In2Al3AsSb4 (Imm2)

This crystal was modelled from Ga2Al3AsSb4 (Imm2; itself made from AlSb by substitution) by replacing Ga by In.

How was it computed?
PBE: plane-wave DFT (VASP), gave the structure
PBE0: hybrid DFT (VASP), at the PBE geometry
MACE-MPA-0: machine-learned potential, relaxed for itself
rSCAN: meta-GGA DFT (VASP), at the PBE geometry

Computing times, on virtual CPUs of a shared server
Method | k-points | One run
PBE (VASP) | 6×6×6 | 4.1 min on 2 CPUs
rSCAN (VASP) | 6×6×6 | 7.3 min on 4 CPUs
PBE0 (VASP) | 3×3×3 | 3.8 min on 8 CPUs
MACE-MPA-0 | n/a | under 1 s on 1 CPU
One run is the wall time to compute the 10-atom cell from scratch, at fixed geometry with those k-points, plus any analysis of its bands, orbitals and charges, which differs between methods.

Where are the atoms?
The crystal is orthorhombic, Imm2 (No. 44), with a = 4.442 Å, b = 4.460 Å, c = 31.442 Å. Its sites are Al 2a (0, 0, 0.9969), 2a (0, 0, 0.8029), 2a (0, 0, 0.5946); In 2a (0, 0, 0.4071), 2a (0, 0, 0.1987); As 2b (0, 1/2, 0.4559); Sb 2b (1/2, 0, 0.3512), 2b (0, 1/2, 0.2542), 2b (1/2, 0, 0.1430), 2b (0, 1/2, 0.0455).

What is known of its stability?
At 0 K, MACE-MPA-0 finds no imaginary vibration in a supercell of 40 atoms.

What does the calculation predict?
Band gap (eV): PBE gives 0.32, PBE0 gives 1.58, rSCAN gives 0.71
Formation energy (eV/atom): PBE gives −0.168, MACE-MPA-0 gives −0.172
Volume per atom (Å³): PBE gives 31.15, MACE-MPA-0 gives 30.85
Bulk modulus (GPa): MACE-MPA-0 gives 49
Harmonic-mean electron mass (m_e): PBE gives 0.034, rSCAN gives 0.064
Harmonic-mean hole mass (m_e): PBE gives 0.07, rSCAN gives 0.13

In PBE the gap is direct; the valence edge is mainly Sb p; the conduction edge is mainly Sb s and Al s.